Relaxed structures: ZnIn2O4

Hydrostatic pressure was applied to ZnIn2O4. The atoms and the lattice relaxed at each pressure.

ZnIn2O4 (Pnma), relaxed in r2SCAN (VASP):
{"group": "Pnma", "cell": {"a": 10.445, "b": 3.289, "c": 10.537}, "sites": [["In", "4c", 0.1115, 0.75, 0.0822], ["In", "4c", 0.1397, 0.75, 0.715], ["O", "4c", 0.0245, 0.75, 0.8864], ["O", "4c", 0.0422, 0.25, 0.6243], ["O", "4c", 0.2255, 0.75, 0.2581], ["O", "4c", 0.2385, 0.25, 0.0386], ["Zn", "4c", 0.1298, 0.75, 0.4173]]}

ZnIn2O4 (Pnma), at 1.5 GPa, relaxed in PBEsol (VASP):
{"group": "Pnma", "cell": {"a": 10.414, "b": 3.276, "c": 10.427}, "sites": [["In", "4c", 0.111, 0.75, 0.0829], ["In", "4c", 0.1422, 0.75, 0.7161], ["O", "4c", 0.0249, 0.75, 0.8857], ["O", "4c", 0.0466, 0.25, 0.6192], ["O", "4c", 0.2233, 0.75, 0.2605], ["O", "4c", 0.2371, 0.25, 0.0386], ["Zn", "4c", 0.1262, 0.75, 0.4213]]}

ZnIn2O4 (Pnma), at 3 GPa, relaxed in PBEsol (VASP):
{"group": "Pnma", "cell": {"a": 10.409, "b": 3.261, "c": 10.337}, "sites": [["In", "4c", 0.1105, 0.75, 0.0835], ["In", "4c", 0.1445, 0.75, 0.7171], ["O", "4c", 0.0253, 0.75, 0.8851], ["O", "4c", 0.0498, 0.25, 0.616], ["O", "4c", 0.2213, 0.75, 0.2626], ["O", "4c", 0.2357, 0.25, 0.0385], ["Zn", "4c", 0.1236, 0.75, 0.4244]]}

ZnIn2O4 (Pnma), at 4.5 GPa, relaxed in PBEsol (VASP):
{"group": "Pnma", "cell": {"a": 10.406, "b": 3.246, "c": 10.261}, "sites": [["In", "4c", 0.1099, 0.75, 0.0841], ["In", "4c", 0.1465, 0.75, 0.7179], ["O", "4c", 0.0258, 0.75, 0.8844], ["O", "4c", 0.0523, 0.25, 0.6135], ["O", "4c", 0.2196, 0.75, 0.2644], ["O", "4c", 0.2345, 0.25, 0.0384], ["Zn", "4c", 0.1215, 0.75, 0.427]]}

ZnIn2O4 (Pnma), at 6 GPa, relaxed in PBEsol (VASP):
{"group": "Pnma", "cell": {"a": 10.409, "b": 3.232, "c": 10.184}, "sites": [["In", "4c", 0.1093, 0.75, 0.0847], ["In", "4c", 0.1486, 0.75, 0.7189], ["O", "4c", 0.0262, 0.75, 0.8838], ["O", "4c", 0.0547, 0.25, 0.6111], ["O", "4c", 0.2179, 0.75, 0.2663], ["O", "4c", 0.2333, 0.25, 0.0384], ["Zn", "4c", 0.1196, 0.75, 0.4298]]}

ZnIn2O4 (Pnma), at 6 GPa, relaxed in r2SCAN (VASP):
{"group": "Pnma", "cell": {"a": 10.419, "b": 3.233, "c": 10.213}, "sites": [["In", "4c", 0.1093, 0.75, 0.0848], ["In", "4c", 0.1483, 0.75, 0.7191], ["O", "4c", 0.0264, 0.75, 0.884], ["O", "4c", 0.0536, 0.25, 0.6129], ["O", "4c", 0.2179, 0.75, 0.2662], ["O", "4c", 0.2335, 0.25, 0.0389], ["Zn", "4c", 0.1202, 0.75, 0.4296]]}
